Relaxed structures: Cu2ZnSnS4

In Cu2ZnSnS4, one Zn atom in 4 was replaced by P, As or Se. All runs used one cell of 32 atoms, in which the atoms and the lattice relaxed.

P substituting for Zn in Cu2ZnSnS4 (I-4), 1 in 4, relaxed in r2SCAN:
32
Lattice="-5.4403 5.4081 -0.0903 5.3952 5.3628 0.1293 -0.1974 -5.4244 -11.0443" pbc="T T T"
Zn -2.948 2.596 -11.052
Cu -0.257 -0.097 -11.007
Zn 2.395 2.557 -10.938
S -4.346 1.113 -9.98
S -1.718 -1.374 -9.801
S -1.716 4.098 -9.713
S 1.093 1.153 -9.594
Cu -3.091 -0.099 -8.533
Sn 0.022 -2.569 -8.389
Sn -0.367 2.627 -8.269
Cu 2.548 0.072 -8.148
S -2.097 1.425 -7.15
S 1.211 3.905 -6.854
S 3.969 1.299 -6.813
S 1.416 -1.014 -6.34
Zn -0.104 5.363 -5.602
Cu 2.747 2.718 -5.497
P 0.154 0.269 -5.359
Cu -2.772 2.716 -5.423
S -1.279 3.89 -4.162
S 1.184 6.718 -4.154
S 4.123 3.976 -4.127
S 1.484 1.436 -3.984
Cu -0.074 8.088 -2.809
Cu 0.023 2.661 -2.709
Sn -2.607 5.282 -2.67
Sn 2.607 5.356 -2.718
S -1.371 1.355 -1.418
S -4.208 3.93 -1.439
S 1.259 3.948 -1.266
S -1.248 6.774 -1.323
Cu 5.28 5.301 -0.001

P substituting for Zn in Cu2ZnSnS4 (I-4), 1 in 4, relaxed in PBEsol:
32
Lattice="-5.3981 5.3647 -0.0811 5.3548 5.3214 0.1235 -0.1832 -5.3854 -10.9452" pbc="T T T"
Cu -0.231 -0.093 -10.914
Zn -2.905 2.572 -10.947
Zn 2.4 2.543 -10.842
S -4.283 1.082 -9.878
S -1.683 -1.342 -9.706
S -1.702 4.078 -9.612
S 1.118 1.12 -9.52
Cu -3.052 -0.107 -8.43
Sn 0.047 -2.554 -8.301
Sn -0.338 2.597 -8.188
Cu 2.515 0.046 -8.065
S -2.071 1.387 -7.052
S 3.928 1.272 -6.759
S 1.242 3.883 -6.775
S 1.399 -1.022 -6.315
Cu 2.734 2.69 -5.459
Zn -0.103 5.314 -5.545
Cu -2.765 2.7 -5.374
P 0.105 0.272 -5.325
S -1.263 3.836 -4.136
S 4.115 3.935 -4.124
S 1.161 6.686 -4.125
S 1.481 1.451 -3.971
Cu -0.063 8.037 -2.779
Cu 0.03 2.634 -2.695
Sn 2.591 5.315 -2.696
Sn -2.587 5.247 -2.642
S -1.333 1.356 -1.392
S -4.198 3.9 -1.4
S -1.21 6.739 -1.3
S 1.232 3.904 -1.246
Cu 5.231 5.261 0.008

P substituting for Zn in Cu2ZnSnS4 (I-4), 1 in 4, relaxed in r2SCAN+rVV10:
32
Lattice="-5.4143 5.3755 -0.0846 5.3633 5.3247 0.1411 -0.2 -5.4067 -11.0179" pbc="T T T"
Cu -0.261 -0.111 -10.978
Zn -2.934 2.553 -11.011
Zn 2.372 2.515 -10.889
S -4.332 1.074 -9.956
S -1.711 -1.384 -9.771
S -1.724 4.054 -9.668
S 1.077 1.117 -9.552
Cu -3.094 -0.135 -8.506
Sn 0.051 -2.554 -8.376
Sn -0.383 2.582 -8.23
Cu 2.526 0.052 -8.106
S -2.121 1.387 -7.119
S 3.955 1.288 -6.797
S 1.194 3.848 -6.816
S 1.397 -1.014 -6.318
Zn -0.112 5.317 -5.585
Cu 2.745 2.697 -5.474
Cu -2.768 2.692 -5.399
P 0.144 0.293 -5.349
S -1.273 3.848 -4.147
S 4.114 3.979 -4.126
S 1.153 6.668 -4.132
S 1.49 1.431 -3.96
Cu -0.084 8.054 -2.801
Cu 0.029 2.641 -2.693
Sn -2.589 5.239 -2.65
Sn 2.583 5.325 -2.7
S -1.365 1.35 -1.41
S -4.192 3.897 -1.426
S -1.236 6.738 -1.314
S 1.251 3.915 -1.248
Cu 5.238 5.253 0.004

P substituting for Zn in Cu2ZnSnS4 (I-4), 1 in 4, relaxed in HSE06:
32
Lattice="-5.4364 5.4807 -0.1041 5.3752 5.418 0.1125 -0.1833 -5.4567 -11.1371" pbc="T T T"
Zn -2.922 2.679 -11.173
Zn 2.422 2.644 -11.023
S -4.313 1.2 -10.076
S -1.616 -1.388 -9.859
S -1.695 4.179 -9.824
S 1.08 1.256 -9.696
Cu -3.03 -0.067 -8.622
Sn 0.01 -2.665 -8.42
Sn -0.371 2.717 -8.384
Cu 2.527 0.113 -8.262
S -2.066 1.536 -7.251
S 1.184 3.978 -6.962
S 3.942 1.298 -6.85
S 1.27 -1.031 -6.438
Zn -0.115 5.42 -5.663
Cu 2.672 2.743 -5.594
Cu -2.799 2.822 -5.507
P 0.026 0.221 -5.362
S -1.302 3.983 -4.194
S 1.23 6.761 -4.221
S 4.174 4.081 -4.139
S 1.414 1.342 -4.011
Cu -0.009 8.145 -2.84
Cu 0.009 2.71 -2.745
Sn -2.618 5.352 -2.712
Sn 2.617 5.457 -2.744
S -1.377 1.384 -1.429
S -4.149 3.996 -1.448
S -1.274 6.841 -1.385
S 1.309 4.009 -1.339
Cu -0.045 5.398 0.004
Cu 5.273 5.368 -0.023

As substituting for Zn in Cu2ZnSnS4 (I-4), 1 in 4, relaxed in r2SCAN:
{"group": "I-4", "cell": {"a": 7.71, "c": 21.889}, "sites": [["As", "2a", 0, 0, 0], ["Cu", "4e", 0, 0, 0.2475], ["Cu", "4f", 0, 0.5, 0.5009], ["Cu", "8g", 0.2458, 0.2499, 0.6262], ["S", "8g", 0.0121, 0.7512, 0.8106], ["S", "8g", 0.0135, 0.2521, 0.56], ["S", "8g", 0.0148, 0.2676, 0.0649], ["S", "8g", 0.0177, 0.7561, 0.3078], ["Sn", "8g", 0.2437, 0.7555, 0.6277], ["Zn", "2b", 0, 0, 0.5], ["Zn", "2c", 0, 0.5, 0.25], ["Zn", "2d", 0, 0.5, 0.75]]}

As substituting for Zn in Cu2ZnSnS4 (I-4), 1 in 4, relaxed in PBEsol:
{"group": "I-4", "cell": {"a": 7.662, "c": 21.678}, "sites": [["As", "2a", 0, 0, 0], ["Cu", "4e", 0, 0, 0.248], ["Cu", "4f", 0, 0.5, 0.5017], ["Cu", "8g", 0.2458, 0.25, 0.6262], ["S", "8g", 0.0155, 0.7529, 0.8099], ["S", "8g", 0.0164, 0.2528, 0.5597], ["S", "8g", 0.0178, 0.2697, 0.0641], ["S", "8g", 0.0198, 0.7567, 0.3077], ["Sn", "8g", 0.2443, 0.7546, 0.6275], ["Zn", "2b", 0, 0, 0.5], ["Zn", "2c", 0, 0.5, 0.25], ["Zn", "2d", 0, 0.5, 0.75]]}

As substituting for Zn in Cu2ZnSnS4 (I-4), 1 in 4, relaxed in r2SCAN+rVV10:
{"group": "I-4", "cell": {"a": 7.675, "c": 21.801}, "sites": [["As", "2a", 0, 0, 0], ["Cu", "4e", 0, 0, 0.2473], ["Cu", "4f", 0, 0.5, 0.5011], ["Cu", "8g", 0.2456, 0.2501, 0.6261], ["S", "8g", 0.0125, 0.7512, 0.8106], ["S", "8g", 0.0138, 0.2522, 0.5599], ["S", "8g", 0.015, 0.2682, 0.0649], ["S", "8g", 0.0186, 0.7564, 0.3076], ["Sn", "8g", 0.2436, 0.7559, 0.6277], ["Zn", "2b", 0, 0, 0.5], ["Zn", "2c", 0, 0.5, 0.25], ["Zn", "2d", 0, 0.5, 0.75]]}

Se substituting for Zn in Cu2ZnSnS4 (I-4), 1 in 4, relaxed in r2SCAN:
32
Lattice="-5.4351 5.4811 -0.0398 5.4108 5.4568 -0.0298 0.0021 -5.399 -10.8733" pbc="T T T"
Cu -0.033 0.068 -10.838
S -4.109 1.378 -9.68
S -1.439 4.272 -9.687
S -1.444 -1.234 -9.596
S 1.378 1.381 -9.596
Cu -2.787 0.109 -8.298
Sn -0.023 -2.652 -8.207
Cu 2.678 0.035 -8.213
Sn -0.105 2.792 -8.241
S -1.455 1.348 -6.942
S 1.369 4.236 -6.892
S 1.569 -1.379 -6.84
S 3.978 1.393 -6.811
Cu -2.631 2.677 -5.579
Cu 2.702 2.898 -5.589
Zn -0.03 5.527 -5.53
Se 0.462 -0.17 -4.818
S -1.348 4.071 -4.231
S 1.312 6.936 -4.209
S 1.463 1.829 -3.99
S 4.007 3.839 -3.979
Sn -2.818 5.443 -2.824
Sn 2.638 5.487 -2.757
Cu -0.09 2.899 -2.707
Cu -0.063 8.037 -2.669
S -1.302 1.442 -1.383
S -4.202 4.03 -1.355
S 1.25 4.113 -1.295
S -1.353 6.767 -1.309
Cu 5.372 5.456 -0.102
Zn 2.663 8.193 -0.067
Zn 2.691 2.715 -0.045

Se substituting for Zn in Cu2ZnSnS4 (I-4), 1 in 4, relaxed in PBEsol:
32
Lattice="-5.3885 5.4519 -0.0401 5.3588 5.4223 -0.0259 0.0005 -5.3705 -10.7787" pbc="T T T"
Cu -0.044 0.068 -10.747
S -4.062 1.342 -9.605
S -1.458 4.253 -9.596
S -1.447 -1.211 -9.525
S 1.364 1.339 -9.507
Cu -2.754 0.113 -8.224
Sn -0.113 2.77 -8.161
Sn -0.026 -2.643 -8.14
Cu 2.635 0.021 -8.124
S -1.448 1.309 -6.841
S 1.369 4.229 -6.833
S 1.554 -1.374 -6.734
S 3.917 1.358 -6.749
Cu 2.698 2.892 -5.583
Cu -2.615 2.655 -5.511
Zn -0.041 5.487 -5.47
Se 0.48 -0.11 -4.78
S -1.331 4.017 -4.194
S 1.285 6.908 -4.173
S 4.016 3.81 -3.994
S 1.479 1.926 -3.947
Sn -2.844 5.408 -2.834
Cu -0.099 2.89 -2.661
Sn 2.626 5.441 -2.74
Cu -0.079 7.992 -2.659
S -1.264 1.436 -1.355
S -4.203 3.982 -1.328
S 1.224 4.085 -1.263
S -1.338 6.718 -1.311
Zn 2.671 2.683 -0.058
Cu 5.313 5.411 -0.087
Zn 2.629 8.134 -0.067

Se substituting for Zn in Cu2ZnSnS4 (I-4), 1 in 4, relaxed in r2SCAN+rVV10:
32
Lattice="-5.4044 5.4582 -0.0402 5.3845 5.4383 -0.0307 0.0004 -5.3769 -10.8215" pbc="T T T"
Cu -0.036 0.071 -10.783
S -1.438 -1.23 -9.552
S -4.082 1.369 -9.638
S 1.374 1.372 -9.551
S -1.438 4.253 -9.64
Cu -2.767 0.114 -8.261
Sn -0.023 -2.644 -8.166
Cu 2.653 0.029 -8.168
Sn -0.104 2.779 -8.2
S -1.429 1.32 -6.893
S 1.362 4.234 -6.868
S 1.551 -1.373 -6.792
S 3.952 1.383 -6.782
Cu -2.617 2.659 -5.559
Cu 2.7 2.906 -5.59
Zn -0.033 5.508 -5.499
Se 0.468 -0.126 -4.769
S -1.341 4.05 -4.216
S 1.309 6.912 -4.192
S 1.478 1.879 -3.968
S 4.004 3.825 -3.979
Sn -2.828 5.415 -2.829
Cu -0.095 2.898 -2.686
Sn 2.632 5.461 -2.75
Cu -0.067 7.999 -2.659
S -1.285 1.433 -1.377
S -4.187 3.998 -1.343
S 1.245 4.102 -1.282
S -1.35 6.727 -1.312
Zn 2.68 2.699 -0.054
Cu 5.344 5.43 -0.098
Zn 2.656 8.156 -0.07

Se substituting for Zn in Cu2ZnSnS4 (I-4), 1 in 4, relaxed in HSE06:
32
Lattice="-5.5265 5.4593 -0.0508 5.4897 5.4227 -0.0897 0.0576 -5.3011 -10.9351" pbc="T T T"
Cu 0.007 0.13 -10.922
S -1.391 4.354 -9.798
S -4.122 1.515 -9.71
S 1.423 1.513 -9.712
S -1.406 -1.15 -9.613
Sn -0.079 2.884 -8.355
Sn 0.039 -2.527 -8.255
Cu -2.786 0.225 -8.293
Cu 2.824 0.238 -8.342
S -1.354 1.455 -7
S 1.388 4.274 -6.989
S 1.698 -1.247 -6.936
S 4.156 1.519 -6.889
Cu 2.666 2.879 -5.694
Cu -2.616 2.682 -5.574
Zn 0.009 5.566 -5.606
Se 0.418 -0.517 -5.056
S -1.319 4.122 -4.258
S 1.363 6.929 -4.251
S 1.391 1.365 -4.221
S 3.823 3.745 -3.92
Cu -0.068 2.729 -2.837
Sn 2.597 5.436 -2.79
Sn -2.692 5.454 -2.776
Cu -0.01 8.089 -2.737
S -1.391 1.417 -1.413
S 1.2 4.046 -1.374
S -4.173 4.119 -1.397
S -1.358 6.825 -1.314
Cu -0.029 0.057 -0.084
Zn 2.691 2.769 -0.054
Zn -2.779 2.755 -0.04
